Relaxed structures: Tl2PtCl6

In Tl2PtCl6, every Pt atom was replaced by Mo or W. Each began in the structure of Tl2PtCl6, and the atoms and the lattice relaxed within its symmetry.

Tl2PtCl6 (Fm-3m), relaxed in r2SCAN (VASP):
{"group": "Fm-3m", "cell": {"a": 9.825}, "sites": [["Cl", "24e", 0, 0, 0.2371], ["Pt", "4a", 0, 0, 0], ["Tl", "8c", 0.25, 0.25, 0.25]]}

Tl2MoCl6 (Fm-3m), spin-polarized, relaxed in r2SCAN (VASP):
{"group": "Fm-3m", "cell": {"a": 9.855}, "sites": [["Cl", "24e", 0, 0, 0.2418], ["Mo", "4a", 0, 0, 0], ["Tl", "8c", 0.25, 0.25, 0.25]]}

Tl2MoCl6 (Fm-3m), spin-polarized, relaxed in PBEsol (VASP):
{"group": "Fm-3m", "cell": {"a": 9.692}, "sites": [["Cl", "24e", 0, 0, 0.2435], ["Mo", "4a", 0, 0, 0], ["Tl", "8c", 0.25, 0.25, 0.25]]}

Tl2WCl6 (Fm-3m), unstable to distortion according to a learned potential, relaxed in r2SCAN (VASP):
{"group": "Fm-3m", "cell": {"a": 9.828}, "sites": [["Cl", "24e", 0, 0, 0.2406], ["Tl", "8c", 0.25, 0.25, 0.25], ["W", "4a", 0, 0, 0]]}

Tl2WCl6 (Fm-3m), unstable to distortion according to a learned potential, relaxed in PBEsol (VASP):
{"group": "Fm-3m", "cell": {"a": 9.672}, "sites": [["Cl", "24e", 0, 0, 0.2428], ["Tl", "8c", 0.25, 0.25, 0.25], ["W", "4a", 0, 0, 0]]}
